Crystal record: CoSn2P2O10 (P21/c)

The starting structure is that of NiTi2P2O10 (P21/c), with Ni replaced by Co, and Ti replaced by Sn.

VASP relaxed the atoms and the lattice in PBE+U, with PBE PAW potentials (O, P, Co, Sn_d), a 520 eV cutoff, Gaussian smearing of 0.05 eV, U = 3.32 eV on Co d and 4×3×4 k-points along the computed cell's own vectors. r2SCAN was run once at that geometry, with no U, from the same starting spins. The spins are collinear and spin–orbit coupling is left out, so no moment has an orbital part. An atom's moment is the part within a sphere round it, so the atoms' moments needn't add up to the cell's. In a test, such moments on V to Ni lay typically 0.2 to 0.4 μB from measured ordered moments. In a test, a search of spin orders like the one below ended with antiparallel spins for three in four known antiferromagnets, and with parallel ones for seven in eight ferromagnets.

Computing times, on virtual CPUs of a shared server
Method | k-points | Work | Runs | Total CPU time
PBE+U (VASP) | 4×3×4 | 1 cell of 30 atoms, relaxed | 3 | 3.8 h
r2SCAN (VASP) | 4×3×4 | 1 cell of 30 atoms, fixed geometry | 1 | 1.9 h
A total includes any relaxation, mostly from another method's geometry, and further runs for band edges, spin states, other properties or references, whose cells and meshes can differ.

The PBE+U formation energy is against the pure elements, each relaxed by the same method but with no U on Co. It includes the fitted corrections of Wang et al. (2021) that the Materials Project uses: −0.687 eV for each O and −1.638 eV for each Co. In a test on known compounds, such values lay typically 0.05 eV per atom from measured enthalpies, and over 0.18 in one case of ten. It doesn't show whether the crystal is stable against other compounds.

Property | Method and value
Net spin moment of the 30-atom cell | PBE+U gives 6.00 μB, r2SCAN gives 6.00 μB
Formation energy | PBE+U gives −2.295 eV/atom
Volume | PBE+U gives 12.74 Å³ per atom

In PBE+U the state given has parallel spins, and a gap at the computed k-points. Its spins started with sizes of 4 μB on Co. The crystal was first relaxed from a start with parallel spins, and one other pattern of signs was then tried at that geometry. The first state is the one given. The other had antiparallel spins that cancel, and lay within 1 meV per atom of Co of it, above or below. So small a difference leaves the true order open. The relaxation kept the symmetry of the atoms and their starting spins. Any distortions of under 0.02 Å were then averaged out.

The crystal is monoclinic (P21/c). Its 30-atom cell in fractional coordinates:
a, b, c = 7.57, 7.791, 7.411 Å; α, β, γ = 90°, 118.99°, 90°
O 0.268 0.1487 0.4852
O 0.732 0.6487 0.0148
O 0.732 0.8513 0.5148
O 0.268 0.3513 0.9852
O 0.698 0.5065 0.3156
O 0.302 0.0066 0.1844
O 0.302 0.4934 0.6844
O 0.698 0.9934 0.8156
O 0.5637 0.2554 0.4211
O 0.4363 0.7554 0.0789
O 0.4363 0.7446 0.5789
O 0.5637 0.2446 0.9211
O 0.779 0.4821 0.6889
O 0.221 0.9821 0.8111
O 0.221 0.5179 0.3111
O 0.779 0.0179 0.1889
O 0.9319 0.2696 0.5456
O 0.0681 0.7696 0.9544
O 0.0681 0.7304 0.4544
O 0.9319 0.2304 0.0456
P 0.7463 0.3797 0.4971
P 0.2537 0.8797 0.0029
P 0.2537 0.6203 0.5029
P 0.7463 0.1203 0.9971
Co 0.5 0.5 0
Co 0.5 0 0.5
Sn 0.2352 0.2288 0.7249
Sn 0.7648 0.7288 0.7751
Sn 0.7648 0.7712 0.2751
Sn 0.2352 0.2712 0.2249

Spin moments in μB, in the same order of atoms:
PBE+U: 0.04 0.04 0.04 0.04 0.03 0.03 0.03 0.03 0.02 0.02 0.02 0.02 0.00 0.00 0.00 0.00 0.00 0.00 0.00 0.00 0.00 0.00 0.00 0.00 2.74 2.74 0.00 0.00 0.00 0.00
r2SCAN: 0.05 0.05 0.05 0.05 0.03 0.03 0.03 0.03 0.02 0.02 0.02 0.02 0.00 0.00 0.00 0.00 0.00 0.00 0.00 0.00 0.00 0.00 0.00 0.00 2.71 2.71 0.00 0.00 0.00 0.00